Relaxed structures from a DFT study of P on O's site in SiO2 (P3221)

They can include metastable forms and reference structures, such as a clean host or a free molecule. Learned potentials proposed many of the starting structures, and made any amorphous part.

A periodic cell (O107PSi54, charge +1), relaxed in r2SCAN:
162
Lattice="7.3794 -4.2605 -10.8317 0 8.521 -10.8317 7.3794 4.2605 10.8317" pbc="T T T"
O 8.719 5.398 -17.48
O 5.684 3.635 -16.89
Si 6.225 2.248 -16.266
Si 3.68 6.404 -16.143
O 7.687 2.481 -15.633
O 7.629 6.023 -15.158
Si 11.08 6.193 -14.586
Si 8.691 1.982 -14.468
Si 6.209 6.23 -14.43
O 10.522 4.814 -13.964
O 8.209 0.569 -13.859
O 5.731 4.831 -13.791
O 11.245 7.25 -13.383
O 8.708 3.074 -13.274
O 6.299 7.353 -13.275
Si 7.268 -0.062 -12.713
Si 4.748 4.224 -12.661
Si 9.662 4.25 -12.715
O 6.315 1.089 -12.082
O 8.767 5.435 -12.086
O 3.825 5.37 -12.013
O 10.642 3.679 -11.558
O 13.07 7.848 -11.573
O 8.174 -0.642 -11.507
O 5.661 3.586 -11.489
O 3.267 7.882 -11.495
O 8.165 7.927 -11.486
Si 6.299 2.225 -10.936
Si 3.779 6.496 -10.852
Si 8.713 6.527 -10.897
Si 8.675 -1.991 -10.785
O 7.757 2.517 -10.328
O 10.177 6.775 -10.267
O 5.247 6.712 -10.225
O 5.372 1.705 -9.696
O 10.188 1.798 -9.719
O 2.774 5.995 -9.689
O 7.728 5.987 -9.733
O 12.635 6.082 -9.647
O 7.665 -2.341 -9.544
Si 6.091 -2.304 -9.199
Si 8.721 2.05 -9.118
Si 1.314 6.257 -9.056
Si 6.286 6.273 -9.072
Si 11.148 6.281 -9.073
Si 3.999 1.958 -8.924
O 8.149 0.677 -8.463
O 10.617 4.895 -8.453
O 3.247 9.101 -8.427
O 8.336 9.21 -8.351
O 5.782 4.924 -8.337
O 13.065 9.164 -8.347
O 3.87 0.436 -8.099
O 6.392 7.457 -7.983
O 8.745 3.157 -7.947
O 1.396 7.337 -7.857
O 11.175 7.39 -7.896
O 4.046 3.08 -7.782
P 5.318 -0.825 -7.648
Si 9.688 4.285 -7.283
Si 7.312 8.57 -7.274
Si 7.197 0.287 -7.225
Si 4.837 4.363 -7.161
Si 2.311 8.514 -7.246
Si 12.104 8.5 -7.202
O 6.366 9.735 -6.699
O 11.134 1.09 -6.555
O 6.551 1.585 -6.556
O 8.748 5.418 -6.624
O 13.661 5.416 -6.621
O 3.825 5.495 -6.627
O 11.127 9.589 -6.517
O 7.986 -0.666 -6.195
O 10.631 3.642 -6.141
O 0.789 3.669 -6.112
O 8.159 7.919 -6.065
O 3.251 7.965 -6.05
O 5.694 3.897 -5.872
Si 8.613 -1.998 -5.502
Si 1.353 2.294 -5.509
Si 11.113 2.271 -5.449
Si 8.691 6.529 -5.448
Si 3.783 6.581 -5.413
Si 6.248 2.512 -5.269
O 10.065 -1.715 -4.859
O 12.586 2.486 -4.83
O 10.167 6.761 -4.838
O 5.133 -1.81 -4.702
O 2.73 2.57 -4.733
O 5.239 6.796 -4.746
O 7.644 2.732 -4.526
O 5.135 10.181 -4.428
O 5.173 1.793 -4.297
O 10.096 1.848 -4.273
O 7.706 6.029 -4.269
O 12.609 5.99 -4.268
O 2.78 6.051 -4.266
O 10.096 10.131 -4.146
Si 13.632 1.919 -3.737
Si 11.137 6.241 -3.657
Si 3.732 2.024 -3.587
Si 6.25 6.241 -3.605
Si 8.691 2.032 -3.525
Si 8.634 10.453 -3.54
O 13.102 0.54 -3.084
O 8.145 0.602 -3.018
O 5.723 4.831 -3.015
O 10.567 4.858 -3.047
O 3.161 0.66 -2.948
O 8.146 9.075 -2.874
O 13.781 3.021 -2.561
O 11.194 7.339 -2.472
O 3.842 3.113 -2.406
O 6.357 7.264 -2.352
O 8.722 11.618 -2.421
O 8.826 3.028 -2.26
Si 12.15 -0.095 -1.941
Si 2.272 -0.016 -1.774
Si 7.223 0 -1.827
Si 9.76 4.247 -1.793
Si 4.796 4.267 -1.815
Si 7.276 8.416 -1.692
O 11.11 1.032 -1.403
O 6.296 1.163 -1.204
O 3.875 5.441 -1.211
O 8.861 5.366 -1.08
O 6.325 9.553 -1.063
O 1.323 1.073 -1.044
O 10.807 3.631 -0.723
O 5.734 3.669 -0.642
O 8.272 7.831 -0.539
Si 11.16 2.139 -0.24
Si 3.799 6.57 -0.062
Si 6.234 2.267 -0.022
Si 6.245 10.776 -0.014
Si 8.725 6.426 0.123
O 12.694 2.177 0.256
O 7.704 2.473 0.614
O 5.247 6.812 0.603
O 7.703 11.073 0.619
O 2.764 2.507 0.659
O 10.144 6.473 0.927
O 10.217 1.725 1.005
O 5.235 1.766 1.144
O 7.64 5.932 1.198
Si 8.791 2.015 1.703
Si 3.778 1.977 1.802
Si 6.18 6.254 1.797
O 5.602 4.893 2.429
O 8.133 9.129 2.379
O 8.989 3.258 2.737
O 3.83 3.058 3.002
O 6.274 7.37 2.961
Si 4.727 4.244 3.622
Si 7.21 8.533 3.563
Si 9.838 4.225 3.667
O 9.047 5.558 4.053
O 5.727 3.664 4.761
O 10.394 3.532 4.988
Si 6.218 2.246 5.364
O 7.638 2.423 6.114
O 7.662 5.898 6.343

A periodic cell (O107PSi54, atomic moments summing to 0.5 μB), relaxed in r2SCAN:
162
Lattice="7.3794 -4.2605 -10.8317 0 8.521 -10.8317 7.3794 4.2605 10.8317" pbc="T T T"
O 8.716 5.479 -17.449
O 5.664 3.648 -16.856
Si 6.205 2.265 -16.23
O 7.663 2.499 -15.585
O 7.643 6.05 -15.117
Si 11.153 6.201 -14.466
Si 8.659 1.986 -14.419
Si 6.19 6.26 -14.447
O 8.127 0.608 -13.77
O 10.615 4.814 -13.848
O 5.698 4.872 -13.79
O 11.214 7.293 -13.282
O 6.268 7.382 -13.287
O 8.732 3.099 -13.248
Si 9.686 4.253 -12.65
Si 7.194 -0.019 -12.604
Si 4.761 4.252 -12.625
O 3.821 5.392 -11.983
O 8.766 5.419 -12.026
O 6.26 1.117 -11.945
O 5.695 3.632 -11.459
O 10.646 3.67 -11.489
O 3.261 7.908 -11.499
O 8.155 7.916 -11.504
O 13.041 7.915 -11.481
O 8.129 -0.653 -11.446
Si 8.688 6.537 -10.86
Si 6.21 2.254 -10.798
Si 3.765 6.53 -10.835
Si 13.589 6.543 -10.832
O 7.683 2.476 -10.182
O 5.229 6.761 -10.202
O 10.145 6.779 -10.211
O 7.749 -2.604 -9.655
O 10.186 1.807 -9.686
O 7.691 6.027 -9.694
O 12.599 6.036 -9.66
O 2.756 6.062 -9.664
O 5.204 1.787 -9.616
Si 6.226 -2.455 -9.135
Si 8.73 2.022 -9.04
Si 3.755 2.066 -8.957
Si 1.296 6.296 -9.022
Si 6.238 6.277 -9.039
Si 11.13 6.257 -9.04
O 8.298 0.615 -8.379
O 5.71 4.909 -8.368
O 10.615 4.864 -8.423
O 13.095 8.944 -8.443
O 8.201 9.147 -8.41
O 3.252 9.16 -8.368
O 8.756 3.144 -7.88
O 1.356 7.419 -7.86
O 6.312 7.407 -7.888
O 3.875 3.153 -7.769
O 11.156 7.332 -7.831
P 5.619 -0.936 -7.712
Si 9.683 4.288 -7.237
Si 4.766 4.358 -7.177
Si 7.251 8.549 -7.248
Si 12.123 8.471 -7.228
Si 2.28 8.573 -7.217
Si 7.354 0.2 -7.133
O 11.192 1.167 -6.571
O 8.749 5.44 -6.603
O 13.649 5.431 -6.584
O 3.792 5.518 -6.621
O 11.197 9.646 -6.614
O 6.31 9.702 -6.628
O 6.664 1.531 -6.534
O 10.612 3.682 -6.064
O 8.172 7.94 -6.068
O 8.236 -0.522 -5.987
O 0.747 3.666 -6.038
O 3.173 7.975 -6.005
O 5.677 3.859 -5.936
Si 3.71 -2.028 -5.432
Si 8.682 -1.961 -5.413
Si 1.255 2.276 -5.397
Si 11.111 2.293 -5.414
Si 8.679 6.549 -5.426
Si 3.719 6.581 -5.402
Si 6.289 2.502 -5.315
O 5.155 -1.771 -4.757
O 10.148 -1.791 -4.777
O 2.726 2.5 -4.78
O 12.565 2.521 -4.759
O 5.18 6.804 -4.757
O 10.133 6.758 -4.764
O 7.644 2.811 -4.507
O 5.213 1.801 -4.329
O 10.079 1.812 -4.269
O 7.657 6.064 -4.274
O 5.23 10.242 -4.285
O 10.116 10.19 -4.27
O 2.735 6.018 -4.247
O 12.592 6.007 -4.235
Si 3.765 2.01 -3.643
Si 13.559 2.005 -3.595
Si 6.202 6.282 -3.619
Si 11.132 6.252 -3.6
Si 8.674 10.496 -3.623
Si 8.681 2.074 -3.512
O 3.275 0.615 -3
O 13.021 0.615 -2.98
O 8.106 0.656 -2.999
O 5.705 4.884 -2.986
O 10.613 4.863 -2.966
O 8.129 9.13 -2.967
O 3.84 3.121 -2.469
O 8.78 11.628 -2.474
O 13.625 3.114 -2.424
O 6.271 7.371 -2.424
O 11.204 7.364 -2.43
O 8.851 3.06 -2.248
Si 2.333 -0.002 -1.84
Si 7.201 0.012 -1.824
Si 12.09 -0.031 -1.828
Si 4.77 4.267 -1.821
Si 7.206 8.521 -1.791
Si 9.773 4.268 -1.722
O 1.396 1.144 -1.2
O 6.259 1.145 -1.169
O 11.064 1.077 -1.245
O 3.842 5.423 -1.186
O 6.28 9.677 -1.156
O 8.851 5.419 -1.081
O 5.699 3.653 -0.648
O 10.776 3.663 -0.605
O 8.149 7.913 -0.628
Si 11.162 2.189 -0.07
Si 1.325 2.23 -0.005
Si 6.226 2.269 -0.008
Si 3.802 6.549 -0.026
Si 8.711 6.564 0.049
O 12.703 2.188 0.399
O 2.787 2.493 0.62
O 7.705 2.486 0.596
O 5.266 6.773 0.609
O 7.671 11.046 0.639
O 10.149 6.872 0.715
O 5.245 1.781 1.181
O 10.185 1.794 1.157
O 7.706 6.036 1.2
Si 3.777 2.015 1.807
Si 8.706 2.012 1.772
Si 6.233 6.279 1.808
O 5.693 4.907 2.456
O 10.542 4.968 2.509
O 8.161 9.173 2.462
O 8.717 3.144 2.923
O 3.824 3.145 2.961
O 6.28 7.41 2.961
Si 4.753 4.286 3.617
Si 9.606 4.281 3.636
Si 7.213 8.549 3.614
O 8.653 5.412 4.274
O 10.464 3.613 4.835
O 5.681 3.66 4.784
Si 6.224 2.27 5.395
O 7.677 2.502 6.05
O 7.646 6.041 6.611

A periodic cell (O107PSi54, charge +2, atomic moments summing to 0.5 μB), relaxed in r2SCAN:
162
Lattice="7.3794 -4.2605 -10.8317 0 8.521 -10.8317 7.3794 4.2605 10.8317" pbc="T T T"
O 8.796 5.475 -17.396
O 5.9 3.497 -17.054
Si 6.351 2.185 -16.221
O 7.792 2.465 -15.574
O 7.774 5.985 -15.004
Si 11.195 6.18 -14.452
Si 8.762 1.975 -14.377
Si 6.312 6.267 -14.401
O 10.635 4.829 -13.788
O 5.718 4.924 -13.763
O 8.228 0.593 -13.734
O 6.308 7.472 -13.331
O 8.754 3.098 -13.218
O 11.459 7.213 -13.207
Si 7.212 0.02 -12.614
Si 4.76 4.31 -12.615
Si 9.668 4.273 -12.609
O 8.733 5.464 -12.057
O 6.285 1.186 -11.999
O 3.819 5.471 -12.009
O 5.691 3.693 -11.452
O 3.221 7.97 -11.465
O 8.167 7.968 -11.518
O 8.03 -0.662 -11.389
O 10.551 3.695 -11.383
O 13.104 8.125 -11.258
Si 8.643 6.566 -10.879
Si 6.201 2.299 -10.828
Si 11.072 2.296 -10.763
Si 3.737 6.578 -10.832
O 5.185 6.814 -10.179
O 10.098 6.781 -10.203
O 7.633 2.493 -10.124
O 7.65 -2.946 -10.033
O 12.501 5.909 -9.846
O 5.14 1.811 -9.702
O 7.641 6.045 -9.729
O 2.707 6.073 -9.694
O 10.073 1.718 -9.624
Si 11.065 6.116 -9.102
Si 8.617 1.942 -8.968
Si 3.718 2.178 -9.047
Si 1.298 6.279 -8.957
Si 6.202 6.28 -9.046
O 13.07 8.767 -8.65
O 10.521 4.731 -8.505
O 5.669 4.894 -8.415
O 3.261 9.103 -8.355
O 8.224 9.058 -8.428
O 8.02 0.55 -8.349
P 5.278 -0.909 -7.915
O 6.302 7.364 -7.855
O 8.709 3.014 -7.756
O 3.886 3.127 -7.757
O 11.241 7.129 -7.848
O 1.379 7.379 -7.782
Si 12.248 8.266 -7.334
Si 9.669 4.201 -7.223
Si 4.773 4.356 -7.184
Si 2.323 8.54 -7.165
Si 7.264 8.497 -7.246
Si 7.136 0.138 -7.052
O 11.401 9.476 -6.668
O 6.364 9.704 -6.672
O 3.916 -0.729 -6.613
O 11.191 1.153 -6.605
O 8.787 5.394 -6.591
O 3.792 5.496 -6.604
O 6.398 1.42 -6.446
O 13.801 5.203 -6.408
O 0.985 3.395 -6.234
O 10.689 3.662 -6.087
O 8.195 7.905 -6.067
O 8.061 -0.624 -5.974
O 5.737 3.883 -5.972
O 3.225 7.96 -5.959
Si 3.992 -2.125 -5.584
Si 8.719 -1.975 -5.358
Si 11.188 2.272 -5.438
Si 8.729 6.52 -5.429
Si 3.786 6.562 -5.381
Si 1.48 2.164 -5.336
Si 6.35 2.558 -5.304
O 5.366 -1.849 -4.837
O 12.672 2.428 -4.821
O 5.278 6.78 -4.819
O 10.2 6.781 -4.81
O 10.164 -1.688 -4.689
O 2.892 2.56 -4.681
O 7.829 2.781 -4.722
O 10.133 10.542 -4.606
O 5.218 10.173 -4.353
O 10.208 1.825 -4.228
O 2.854 6.02 -4.171
O 7.738 6.049 -4.238
O 12.672 6.118 -4.222
O 5.41 2.002 -4.123
Si 8.747 10.634 -3.754
Si 13.671 2.023 -3.628
Si 8.762 2.12 -3.574
Si 6.273 6.344 -3.626
Si 11.192 6.318 -3.623
Si 3.924 2.1 -3.526
O 3.519 0.624 -3.006
O 8.158 0.733 -3.011
O 10.693 4.925 -2.982
O 8.355 9.233 -3.049
O 13.185 0.644 -2.896
O 5.738 5.018 -2.881
O 6.35 7.57 -2.567
O 8.908 11.735 -2.595
O 13.659 3.167 -2.492
O 11.207 7.442 -2.458
O 8.832 3.176 -2.353
O 3.889 3.182 -2.337
Si 12.128 0.034 -1.872
Si 2.468 0.067 -1.915
Si 7.329 8.668 -1.928
Si 7.236 0.102 -1.838
Si 9.771 4.356 -1.79
Si 4.804 4.369 -1.733
O 11.007 1.063 -1.364
O 1.549 1.301 -1.433
O 6.44 9.922 -1.34
O 6.328 1.248 -1.162
O 3.804 5.471 -1.121
O 8.895 5.533 -1.135
O 10.729 3.673 -0.659
O 8.123 8.03 -0.679
O 5.751 3.757 -0.57
Si 11.061 2.186 -0.181
Si 1.31 2.2 -0.118
Si 6.219 2.336 0.032
Si 8.682 6.67 -0.008
Si 6.236 10.75 0.007
O 12.626 2.086 0.266
O 2.638 2.463 0.724
O 5.155 6.805 0.697
O 10.095 7.05 0.686
Si 13.509 0.859 0.786
O 7.654 2.547 0.754
O 7.596 11.085 0.769
O 10.134 1.715 1.041
O 5.158 1.79 1.119
O 7.658 6.093 1.102
Si 8.716 1.933 1.79
Si 3.724 1.981 1.821
Si 6.202 6.25 1.788
O 10.44 5.043 2.3
O 5.703 4.847 2.416
O 8.147 9.135 2.448
O 8.965 2.969 3.029
O 3.795 3.11 2.973
O 6.306 7.319 2.992
Si 9.842 4.209 3.512
Si 4.74 4.263 3.584
Si 7.313 8.397 3.625
O 9.092 5.074 4.606
O 5.656 3.647 4.766
Si 6.207 2.255 5.351
O 7.627 2.57 6.033
O 7.766 6.038 6.615

A periodic cell (O107PSi54, charge +4, atomic moments summing to 0.6 μB), relaxed in r2SCAN:
162
Lattice="7.3794 -4.2605 -10.8317 0 8.521 -10.8317 7.3794 4.2605 10.8317" pbc="T T T"
O 8.816 5.559 -17.396
O 5.716 3.605 -17.068
Si 6.246 2.262 -16.312
O 7.701 2.519 -15.668
O 7.661 6.239 -15.146
Si 8.668 2.045 -14.456
Si 6.186 6.321 -14.493
Si 11.134 6.37 -14.339
O 8.121 0.681 -13.789
O 5.712 4.931 -13.825
O 10.594 5 -13.728
O 6.178 7.463 -13.35
O 8.705 3.192 -13.317
O 11.211 7.478 -13.068
Si 7.179 0.049 -12.659
Si 4.712 4.319 -12.708
Si 9.61 4.326 -12.631
O 6.241 1.164 -11.961
O 3.742 5.43 -12.047
O 8.636 5.452 -12.019
O 8.05 -0.638 -11.477
O 5.617 3.694 -11.513
O 10.544 3.721 -11.453
O 3.133 7.916 -11.452
O 8.02 7.928 -11.444
O 13.204 7.787 -11.227
Si 8.47 -2.099 -10.964
Si 6.183 2.349 -10.87
Si 11.129 2.322 -10.912
Si 3.684 6.525 -10.852
Si 8.548 6.531 -10.827
O 7.151 -2.783 -10.211
O 7.647 2.612 -10.202
O 5.155 6.745 -10.244
O 10.022 6.713 -10.156
O 10.128 1.741 -9.76
O 2.705 6.027 -9.659
O 5.211 1.863 -9.647
O 12.384 5.79 -9.632
O 7.586 5.998 -9.649
Si 8.666 1.914 -9.189
Si 10.902 6.023 -8.989
Si 6.113 6.254 -9.049
Si 3.812 2.108 -8.915
Si 1.337 6.196 -8.841
O 12.678 8.774 -8.72
O 8.05 0.507 -8.592
O 10.297 4.612 -8.458
O 5.594 4.862 -8.402
O 3.242 9.014 -8.309
O 8.037 9.183 -8.274
P 4.986 -0.58 -8.174
O 3.573 0.527 -8.179
O 6.147 7.373 -7.89
O 3.845 3.097 -7.67
O 11.024 7.057 -7.741
O 1.348 7.36 -7.716
O 8.728 2.622 -7.642
Si 11.965 8.289 -7.292
Si 7.101 8.442 -7.167
Si 9.584 4.012 -7.13
Si 4.736 4.357 -7.136
Si 2.286 8.538 -7.104
Si 7.812 0.744 -7.029
O 11.152 9.552 -6.702
O 6.44 1.394 -6.56
O 13.661 5.365 -6.607
O 3.78 5.507 -6.557
O 11.101 0.983 -6.496
O 8.623 5.126 -6.491
O 6.167 9.521 -6.415
O 8.364 -0.379 -6.08
O 8.093 7.711 -6.134
O 10.65 3.504 -6.044
O 5.721 3.832 -5.958
O 0.688 3.58 -5.932
O 3.178 7.986 -5.882
Si 8.752 -1.841 -5.404
Si 11.157 2.129 -5.36
Si 1.328 2.223 -5.384
Si 8.634 6.373 -5.432
Si 11.087 10.588 -5.439
Si 6.254 2.469 -5.309
Si 3.753 6.582 -5.338
O 5.171 -1.857 -4.878
O 10.123 6.68 -4.889
O 12.648 2.295 -4.784
O 2.803 2.442 -4.801
O 5.241 6.799 -4.753
O 10.166 -1.584 -4.662
O 7.766 2.577 -4.748
O 12.613 6.089 -4.301
O 10.122 10.043 -4.277
O 5.269 1.846 -4.217
O 2.774 6.022 -4.183
O 7.691 5.957 -4.189
O 10.179 1.733 -4.128
O 5.246 10.467 -4.08
Si 11.137 6.294 -3.693
Si 3.779 1.991 -3.592
Si 13.683 1.972 -3.602
Si 6.212 6.211 -3.601
Si 8.682 10.418 -3.637
Si 8.696 2.005 -3.541
O 5.632 4.811 -3.05
O 3.333 0.559 -3.006
O 10.625 4.901 -3.042
O 8.14 0.624 -2.945
O 8.097 9.084 -2.949
O 13.195 0.634 -2.774
O 13.653 3.153 -2.51
O 11.172 7.428 -2.542
O 8.791 11.588 -2.529
O 3.729 3.113 -2.433
O 8.746 3.121 -2.384
O 6.291 7.262 -2.367
Si 2.328 -0.03 -1.891
Si 4.666 4.3 -1.861
Si 9.712 4.298 -1.878
Si 7.128 0.036 -1.816
Si 7.232 8.417 -1.773
Si 12.302 -0.051 -1.687
O 1.37 1.166 -1.362
O 3.776 5.515 -1.285
O 6.226 1.237 -1.243
O 8.856 5.396 -1.101
O 6.278 9.568 -1.103
O 10.75 3.579 -0.827
O 5.565 3.73 -0.65
O 8.168 7.866 -0.571
O 11.976 1.156 -0.444
Si 5.988 2.298 -0.055
Si 8.631 6.464 0.079
Si 10.999 2.42 0.193
Si 6.187 10.438 0.213
O 5.178 6.805 0.625
Si 13.236 0.613 0.699
O 7.344 2.538 0.776
O 4.86 1.728 0.93
O 9.793 1.669 0.882
O 2.277 2.318 0.91
O 10.024 6.65 0.893
O 7.528 10.882 0.941
O 7.573 5.899 1.143
O 12.119 2.926 1.272
Si 3.547 1.906 1.823
Si 8.446 1.982 1.77
Si 6.136 6.224 1.796
O 5.542 4.874 2.434
O 8.291 9.029 2.597
O 8.843 3.188 2.778
O 3.744 3.04 2.961
O 6.294 7.338 2.959
Si 4.692 4.167 3.604
Si 9.646 4.19 3.698
Si 7.223 8.447 3.666
O 8.81 5.446 4.179
O 5.708 3.564 4.71
O 10.47 3.479 4.856
Si 6.2 2.225 5.463
O 7.709 2.423 6.008
O 7.745 5.888 6.61

A periodic cell (O107PSi54, charge -1), relaxed in r2SCAN:
162
Lattice="7.3794 -4.2605 -10.8317 0 8.521 -10.8317 7.3794 4.2605 10.8317" pbc="T T T"
O 8.724 5.482 -17.451
O 5.686 3.661 -16.873
Si 6.212 2.28 -16.245
O 7.672 2.496 -15.597
O 7.641 6.068 -15.131
Si 11.137 6.203 -14.484
Si 8.658 1.986 -14.422
Si 6.196 6.27 -14.446
O 10.607 4.815 -13.857
O 8.127 0.61 -13.771
O 5.723 4.865 -13.799
O 8.729 3.101 -13.253
O 11.204 7.292 -13.298
O 6.3 7.363 -13.256
Si 9.684 4.255 -12.656
Si 7.195 -0.02 -12.601
Si 4.794 4.25 -12.632
O 3.846 5.382 -11.982
O 8.773 5.422 -12.018
O 6.264 1.121 -11.947
O 8.137 -0.662 -11.459
O 5.749 3.644 -11.479
O 10.648 3.665 -11.504
O 3.273 7.899 -11.508
O 8.17 7.92 -11.478
O 13.027 7.899 -11.503
Si 6.216 2.256 -10.796
Si 3.773 6.522 -10.84
Si 8.699 6.535 -10.847
Si 13.59 6.548 -10.838
O 7.684 2.454 -10.166
O 5.231 6.756 -10.192
O 10.154 6.772 -10.198
O 10.185 1.803 -9.69
O 7.695 6.021 -9.686
O 12.605 6.021 -9.671
O 2.753 6.059 -9.675
O 7.747 -2.586 -9.622
O 5.17 1.841 -9.647
Si 6.209 -2.401 -9.081
Si 8.728 1.987 -9.021
Si 3.74 2.08 -8.959
Si 1.295 6.301 -9.029
Si 6.242 6.268 -9.031
Si 11.148 6.257 -9.028
O 13.078 8.915 -8.5
O 8.333 0.588 -8.358
O 5.714 4.901 -8.359
O 10.63 4.857 -8.423
O 8.196 9.14 -8.429
O 3.259 9.158 -8.369
O 8.765 3.143 -7.889
O 1.367 7.415 -7.863
O 6.318 7.4 -7.882
O 11.174 7.318 -7.814
P 5.593 -0.938 -7.704
O 3.875 3.144 -7.748
Si 7.26 8.548 -7.254
Si 12.144 8.492 -7.251
Si 7.292 0.137 -7.17
Si 4.774 4.344 -7.164
Si 9.688 4.283 -7.245
Si 2.278 8.58 -7.218
O 11.199 1.173 -6.575
O 6.7 1.535 -6.55
O 8.76 5.442 -6.609
O 13.653 5.431 -6.588
O 3.799 5.51 -6.618
O 11.173 9.611 -6.601
O 6.318 9.697 -6.628
O 10.615 3.685 -6.064
O 8.186 7.94 -6.078
O 8.269 -0.48 -5.996
O 0.746 3.66 -6.05
O 3.178 7.971 -6.013
O 5.685 3.851 -5.924
Si 3.746 -2.001 -5.477
Si 8.665 -1.928 -5.441
Si 1.244 2.266 -5.403
Si 11.108 2.295 -5.416
Si 3.72 6.579 -5.407
Si 8.692 6.551 -5.433
Si 6.301 2.473 -5.333
O 10.14 -1.791 -4.793
O 2.716 2.49 -4.788
O 12.563 2.526 -4.762
O 5.182 6.802 -4.765
O 10.139 6.754 -4.756
O 5.121 -1.736 -4.683
O 7.628 2.804 -4.48
O 5.206 1.78 -4.353
O 10.079 1.82 -4.267
O 7.662 6.071 -4.285
O 5.217 10.238 -4.299
O 10.113 10.218 -4.32
O 2.737 6.02 -4.247
O 12.603 6.017 -4.247
Si 3.768 2.005 -3.66
Si 13.552 2.011 -3.592
Si 6.209 6.29 -3.628
Si 11.148 6.253 -3.599
Si 8.691 10.51 -3.648
Si 8.684 2.077 -3.503
O 3.269 0.63 -2.987
O 13.005 0.622 -2.985
O 8.127 0.657 -2.975
O 5.722 4.899 -2.976
O 10.638 4.862 -2.963
O 8.145 9.141 -2.988
O 3.856 3.132 -2.5
O 8.787 11.63 -2.482
O 13.618 3.124 -2.429
O 6.276 7.394 -2.449
O 11.23 7.36 -2.424
O 8.864 3.072 -2.245
Si 2.33 0 -1.833
Si 7.22 0.007 -1.808
Si 12.072 -0.03 -1.833
Si 4.776 4.269 -1.829
Si 7.219 8.536 -1.814
Si 9.809 4.26 -1.712
O 11.031 1.065 -1.257
O 1.386 1.126 -1.176
O 6.267 1.139 -1.162
O 3.842 5.418 -1.191
O 6.294 9.684 -1.168
O 8.894 5.419 -1.064
O 5.699 3.646 -0.655
O 8.153 7.911 -0.655
O 10.811 3.646 -0.608
Si 11.196 2.166 -0.066
Si 1.302 2.221 0.019
Si 6.229 2.267 -0.007
Si 3.793 6.544 -0.03
Si 8.722 6.578 0.046
O 12.733 2.091 0.356
O 2.787 2.485 0.608
O 7.707 2.491 0.595
O 5.26 6.773 0.599
O 7.673 11.052 0.63
O 10.134 6.938 0.731
O 10.187 1.789 1.147
O 5.245 1.784 1.18
O 7.699 6.046 1.18
Si 3.771 2.016 1.799
Si 8.715 2.009 1.765
Si 6.231 6.284 1.796
O 5.691 4.913 2.448
O 10.454 5.005 2.466
O 8.159 9.176 2.454
O 3.824 3.148 2.95
O 8.71 3.128 2.926
O 6.277 7.415 2.95
Si 4.748 4.289 3.607
Si 9.594 4.284 3.622
Si 7.213 8.551 3.606
O 8.62 5.396 4.278
O 10.453 3.638 4.825
O 5.676 3.657 4.771
Si 6.219 2.27 5.39
O 7.661 2.519 6.053
O 7.64 6.046 6.616

A periodic cell (O47PSi24, charge +1), relaxed in r2SCAN:
72
Lattice="-4.9196 -8.521 0 -9.8392 0 0 0 0 -10.8317" pbc="T T T"
O -12.03 -6.031 -10.27
O -7.067 -6.067 -10.237
O -4.626 -1.811 -10.246
O -9.494 -1.818 -10.086
O -2.141 -2.529 -9.775
O -9.552 -6.717 -9.695
O -4.61 -6.77 -9.621
O -7.028 -2.602 -9.602
Si -6.114 -6.688 -9.087
Si -11.029 -6.487 -9.087
Si -3.588 -2.309 -9.124
Si -8.47 -2.284 -8.939
O -4.092 -3.711 -8.457
O -6.597 -8.06 -8.402
O -11.515 -7.859 -8.396
O -8.934 -3.684 -8.233
O -10.995 -5.319 -7.968
O -3.54 -1.244 -7.912
O -8.359 -1.161 -7.786
P -6.739 -5.23 -7.517
Si -12.428 -8.44 -7.2
Si -10.058 -4.274 -7.194
Si -2.668 -0.092 -7.227
Si -4.932 -4.003 -7.118
O -8.576 -7.471 -6.632
O -13.425 -7.292 -6.643
O -10.96 -3.076 -6.621
O -5.628 -2.682 -6.55
O -9.289 -5 -5.974
O -4.119 -4.823 -6.003
O -1.747 -0.621 -6.017
O -6.583 -0.371 -5.947
Si -8.646 -6.378 -5.431
Si -13.445 -6.249 -5.407
Si -1.19 -2.006 -5.402
Si -5.983 -1.722 -5.303
O -7.1 -6.124 -4.937
O -11.991 -6.065 -4.754
O -9.562 -1.772 -4.787
O -4.604 -1.478 -4.518
O -4.645 -6.764 -4.286
O -2.2 -2.551 -4.268
O -7.06 -2.431 -4.33
O -9.534 -6.879 -4.19
Si -6.118 -6.551 -3.679
Si -8.519 -2.266 -3.655
Si -10.998 -6.558 -3.569
Si -3.595 -2.251 -3.514
O -6.639 -7.922 -3.018
O -8.984 -3.687 -3.049
O -4.212 -3.649 -3.001
O -11.538 -7.909 -2.885
O -6.114 -5.389 -2.56
O -10.9 -5.385 -2.464
O -8.486 -1.177 -2.463
O -3.389 -1.285 -2.244
Si -5.166 -4.281 -1.858
Si -9.931 -4.245 -1.864
Si -7.589 -0.036 -1.768
Si -2.527 -0.022 -1.758
O -13.486 -7.432 -1.155
O -8.443 -7.427 -1.157
O -6.093 -3.14 -1.192
O -10.802 -3.047 -1.228
O -9.011 -4.874 -0.688
O -4.261 -4.933 -0.684
O -6.7 -0.665 -0.569
O -1.506 -0.536 -0.604
Si -8.553 -6.271 -0.046
Si -3.668 -6.278 -0.029
Si -10.905 -1.983 -0.02
Si -6.108 -2.05 0.001
